Computed properties of Sr2PtO2S2 (I4/mmm)

This crystal was modelled from Sr2IrO2S2 (I4/mmm; itself made from Sr2IrO4 by substitution) by replacing Ir by Pt.

Method
We optimised the atoms and lattice with plane-wave PBEsol in Quantum ESPRESSO, keeping the symmetry. We then ran r2SCAN (VASP) on the result. For comparison we relaxed it with the machine-learned potential MACE-MPA-0.

Computing times, on virtual CPUs of a shared server
Method | k-points | One run
PBEsol (Quantum ESPRESSO) | 9×9×9 | 78 s on 6 CPUs
r2SCAN (VASP) | 9×9×9 | not given
MACE-MPA-0 | n/a | under 1 s on 1 CPU
One run is the wall time to compute the 7-atom cell from scratch, at fixed geometry with those k-points, plus any analysis of its bands, orbitals and charges, which differs between methods.

A machine-learned potential finds that this structure, once disturbed, distorts and gains at least 41 meV per atom. The density of states is a broadened average over interpolated bands, and can be 20% or more from the value at the Fermi level itself. The formation energy's elemental references include the S8 molecule.

Structure
The crystal is tetragonal (I4/mmm). Its primitive cell in fractional coordinates:
a, b, c = 4.143, 4.143, 7.737 Å; α, β, γ = 105.53°, 105.53°, 90°
O 0.5 0 0
O 0 0.5 0
S 0.1654 0.1654 0.3309
S 0.8346 0.8346 0.6691
Sr 0.3777 0.3777 0.7554
Sr 0.6223 0.6223 0.2446
Pt 0 0 0

Properties
Method | Formation energy (eV/atom) | Volume per atom (Å³) | Bulk modulus (GPa) | Density of states at E_F (states/eV per atom)
PBEsol | −1.557 | 17.56 | n/a | 0.59
MACE-MPA-0 | −1.472 | 19.22 | 69 | n/a
r2SCAN | n/a | n/a | n/a | 0.45

It has no band gap in PBEsol, and the states at the Fermi level are mainly Pt d, S p and O p.

Stability
At 0 K, MACE-MPA-0 finds it unstable, with imaginary vibration at the zone centre (down to 229i cm⁻¹).